Relaxed structures: Sr2LaNbN4

One point defect at a time was put into Sr2LaNbN4: N vacancy (site 2 of 3); Sr interstitial; La interstitial. The perfect cell has 32 atoms. Its lattice was held, and the atoms relaxed.

Sr2LaNbN4 (Pmn21), relaxed in r2SCAN:
{"group": "Pmn2_1", "cell": {"a": 7.768, "b": 7.111, "c": 5.642}, "sites": [["La", "2a", 0, 0.6387, 0.4981], ["N", "2a", 0, 0.3334, 0.6327], ["N", "2a", 0, 0.5954, 0.0592], ["N", "4b", 0.219, 0.1948, 0.0481], ["Nb", "2a", 0, 0.3265, 0.9736], ["Sr", "4b", 0.2448, 0.8336, 0.0041]]}

A neutral N vacancy (site 2 of 3) in Sr2LaNbN4 (Pmn21), 32-atom cell, spin-polarized, relaxed in r2SCAN (doubtful: the result may have an error that comes from the set-up or the analysis):
31
Lattice="0 -7.1111 5.6424 0 7.1111 5.6424 -7.7677 0 5.6424" pbc="T T T"
La 0 -2.564 2.75
Sr -1.946 1.191 2.803
N -3.887 -2.364 4.906
N 0 -2.856 5.246
N 0 4.258 5.328
N -1.73 1.372 5.39
Nb 0 -4.755 5.597
Sr -5.872 -1.17 5.607
Sr -1.899 -1.185 5.622
Nb 0 2.317 5.733
La -3.87 2.576 5.666
N 0 2.382 7.665
N -3.864 -4.249 8.176
N -5.541 -1.363 8.192
N -2.112 -1.433 8.243
N -3.904 2.862 8.176
N -2.227 5.748 8.192
Sr -5.822 1.191 8.446
Sr -1.956 1.179 8.427
La 0 -2.643 8.482
Nb -3.86 -2.328 8.632
Nb -3.907 4.783 8.632
N -3.881 -2.364 10.548
N -6.038 1.372 11.032
N -6.074 -5.702 11.071
N -1.694 1.409 11.071
Sr -1.896 -1.17 11.25
Sr -5.869 -1.185 11.264
La -3.897 2.576 11.308
N -5.655 -1.433 13.885
Sr -5.811 1.179 14.069

A neutral N vacancy (site 2 of 3) in Sr2LaNbN4 (Pmn21), 32-atom cell, spin-polarized, relaxed in PBEsol (doubtful: the result may have an error that comes from the set-up or the analysis):
31
Lattice="0 -7.0859 5.538 0 7.0859 5.538 -7.7226 0 5.538" pbc="T T T"
La 0 -2.551 2.715
Sr -1.943 1.165 2.726
N -3.872 -2.349 4.83
N 0 -2.839 5.208
N 0 4.238 5.204
N -1.72 1.373 5.273
Nb 0 -4.743 5.502
Sr -5.849 -1.165 5.495
Sr -1.899 -1.163 5.5
La -3.842 2.568 5.543
Nb 0 2.311 5.625
N 0 2.367 7.541
N -3.84 -4.249 8.051
N -5.528 -1.368 8.06
N -2.088 -1.419 8.087
N -3.882 2.837 8.051
N -2.195 5.718 8.06
La 0 -2.605 8.292
Sr -5.779 1.165 8.264
Sr -1.945 1.17 8.271
Nb -3.835 -2.322 8.459
Nb -3.888 4.764 8.459
N -3.85 -2.349 10.368
N -6.002 1.373 10.811
N -6.03 -5.68 10.887
N -1.693 1.406 10.887
Sr -5.824 -1.163 11.038
Sr -1.874 -1.165 11.033
La -3.88 2.568 11.081
N -5.634 -1.419 13.625
Sr -5.778 1.17 13.809

A neutral Sr interstitial in Sr2LaNbN4 (Pmn21), 32-atom cell, spin-polarized, relaxed in r2SCAN:
33
Lattice="0 -7.1111 5.6424 0 7.1111 5.6424 -7.7677 0 5.6424" pbc="T T T"
La -0.124 -2.528 2.749
Sr -1.873 1.205 2.963
N -3.884 -2.126 4.865
N -0.227 -3.016 5.269
N -1.751 1.487 5.527
Sr -5.873 -1.066 5.671
Sr -1.895 -1.066 5.671
Nb -0.083 -4.865 5.842
La -3.884 2.671 5.765
N -7.764 2.397 7.741
N -0.004 2.397 7.741
N -2.293 5.725 7.906
N -5.591 -1.453 8.182
N -2.177 -1.453 8.182
N -3.884 -4.283 8.259
N -3.884 2.852 8.333
Sr -5.813 1.156 8.498
Sr -1.954 1.156 8.498
Nb -3.884 4.791 8.595
Nb -3.884 -2.341 8.652
N -3.884 -2.201 10.586
Sr -6.228 -1.335 10.938
Sr -1.539 -1.335 10.938
N -7.541 4.095 10.912
N -6.017 -5.624 11.17
N -5.899 1.305 11.206
N -1.869 1.305 11.206
La -3.884 2.86 11.334
Nb -7.685 2.246 11.485
Sr -3.884 -0.085 12.017
N -5.475 -1.386 13.549
La -7.644 -2.528 14.034
Sr -5.894 1.205 14.248

A neutral Sr interstitial in Sr2LaNbN4 (Pmn21), 32-atom cell, spin-polarized, relaxed in PBEsol (doubtful):
33
Lattice="0 -7.0859 5.538 0 7.0859 5.538 -7.7226 0 5.538" pbc="T T T"
La -0.125 -2.557 2.712
Sr -1.882 1.214 2.849
N -3.861 -2.127 4.744
N -0.247 -2.961 5.191
N -1.709 1.444 5.363
Sr -5.791 -1.069 5.609
Sr -1.932 -1.069 5.609
La -3.861 2.613 5.598
Nb -0.079 -4.839 5.708
N -7.692 2.368 7.609
N -0.031 2.368 7.609
N -2.234 5.75 7.785
N -3.861 -4.258 8.128
N -5.605 -1.433 8.116
N -2.117 -1.433 8.116
N -3.861 2.857 8.133
Sr -5.739 1.162 8.337
Sr -1.984 1.162 8.337
Nb -3.861 4.799 8.385
Nb -3.861 -2.318 8.501
N -3.861 -2.221 10.432
N -7.475 4.125 10.729
Sr -6.18 -1.358 10.806
Sr -1.542 -1.358 10.806
N -6.014 -5.642 10.901
N -5.896 1.286 10.993
N -1.827 1.286 10.993
La -3.861 2.851 11.087
Nb -7.643 2.247 11.246
Sr -3.861 -0.048 11.73
N -5.489 -1.336 13.323
La -7.597 -2.557 13.788
Sr -5.841 1.214 13.925

A neutral La interstitial in Sr2LaNbN4 (Pmn21), 32-atom cell, spin-polarized, relaxed in r2SCAN:
33
Lattice="0 -7.1111 5.6424 0 7.1111 5.6424 -7.7677 0 5.6424" pbc="T T T"
La -0.151 -2.52 2.758
Sr -1.854 1.23 2.951
N -3.884 -2.095 4.846
N -0.273 -3.034 5.254
N -1.764 1.488 5.521
Sr -5.862 -1.053 5.702
Sr -1.906 -1.053 5.702
La -3.884 2.668 5.78
Nb -0.056 -4.872 5.872
N -7.708 2.423 7.765
N -0.06 2.423 7.765
N -2.335 5.763 7.825
N -3.884 -4.283 8.237
N -5.599 -1.477 8.186
N -2.168 -1.477 8.186
N -3.884 2.885 8.305
Nb -3.884 -2.35 8.647
Sr -5.777 1.134 8.559
Sr -1.991 1.134 8.559
Nb -3.884 4.813 8.572
N -3.884 -2.188 10.597
Sr -6.274 -1.382 10.911
Sr -1.493 -1.382 10.911
N -7.494 4.077 10.897
N -6.003 -5.623 11.163
N -5.962 1.25 11.314
N -1.806 1.25 11.314
La -3.884 2.856 11.254
Nb -7.712 2.239 11.515
La -3.884 -0.045 11.918
N -5.433 -1.348 13.468
La -7.617 -2.52 14.043
Sr -5.914 1.23 14.236

A neutral La interstitial in Sr2LaNbN4 (Pmn21), 32-atom cell, spin-polarized, relaxed in PBEsol (doubtful):
33
Lattice="0 -7.0859 5.538 0 7.0859 5.538 -7.7226 0 5.538" pbc="T T T"
La -0.137 -2.547 2.697
Sr -1.858 1.227 2.862
N -3.861 -2.114 4.769
N -0.258 -2.991 5.177
N -1.752 1.463 5.405
Sr -5.81 -1.065 5.593
Sr -1.912 -1.065 5.593
La -3.861 2.648 5.589
Nb -0.059 -4.855 5.723
N -7.669 2.392 7.621
N -0.054 2.392 7.621
N -2.281 5.754 7.726
N -5.599 -1.452 8.054
N -2.123 -1.452 8.054
N -3.861 -4.261 8.203
N -3.861 2.85 8.171
Sr -5.727 1.151 8.342
Sr -1.995 1.151 8.342
Nb -3.861 4.784 8.408
Nb -3.861 -2.311 8.488
N -3.861 -2.148 10.434
Sr -6.228 -1.347 10.739
Sr -1.495 -1.347 10.739
N -7.465 4.095 10.715
N -5.971 -5.622 10.943
La -3.861 2.813 11.046
N -5.909 1.247 11.1
N -1.813 1.247 11.1
Nb -7.663 2.231 11.261
La -3.861 -0.059 11.705
N -5.441 -1.332 13.264
La -7.586 -2.547 13.773
Sr -5.865 1.227 13.938
